Crystal record: Y3Fe6Si2 (Im-3m)

The starting structure is that of Tm3Ni6Ga2 (Im-3m), with Ni replaced by Fe, Ga replaced by Si, and Tm replaced by Y.

VASP relaxed the atoms and the lattice in PBE, with PBE PAW potentials (Si, Fe_pv, Y_sv), a 520 eV cutoff, Gaussian smearing of 0.1 eV and 4×4×4 k-points along the computed cell's own vectors. The spins are collinear and spin–orbit coupling is left out, so no moment has an orbital part. An atom's moment is the part within a sphere round it, so the atoms' moments needn't add up to the cell's. In a test, such moments on V to Ni lay typically 0.2 to 0.4 μB from measured ordered moments. In a test, a search of spin orders like the one below ended with antiparallel spins for three in four known antiferromagnets, and with parallel ones for seven in eight ferromagnets.

Computing times, on virtual CPUs of a shared server
Method | k-points | Work | Runs | Total CPU time
PBE (VASP) | 4×4×4 | 1 cell of 22 atoms, relaxed | 4 | 9 h
A total includes any relaxation, mostly from another method's geometry, and further runs for band edges, spin states, other properties or references, whose cells and meshes can differ.

The PBE formation energy is against the pure elements, each relaxed by the same method, and has no fitted corrections. In a test on known compounds, such values lay typically 0.05 eV per atom from measured enthalpies, and over 0.18 in one case of ten. It doesn't show whether the crystal is stable against other compounds.

The crystal is cubic, Im-3m (No. 229), with a = 8.829 Å. These and the sites are of the conventional cell, and the computed one has 22 atoms.

Element | Site | Position | Spin moment in PBE (μB)
Si | 8c | 1/4, 1/4, 1/4 | −0.06
Fe | 24h | 0, 0.3336, 0.3336 | 1.83
Y | 12e | 0, 0, 0.2796 | −0.20

Net spin moment of the 22-atom cell: PBE gives 19.88 μB
Formation energy: PBE gives −0.334 eV/atom
Volume: PBE gives 15.64 Å³ per atom

In PBE the state given has parallel spins, and no gap or one of under 0.1 eV. Its spins started with sizes of 3 μB on Fe. The crystal was first relaxed from a start with parallel spins, and two other patterns of signs were then tried at that geometry. The first state is the one given. The nearest other had antiparallel spins that cancel, and lay 122 meV per atom of Fe above it. An order that wasn't tried may lie lower. The relaxation kept the symmetry of the atoms and their starting spins. Any distortions of under 0.02 Å were then averaged out.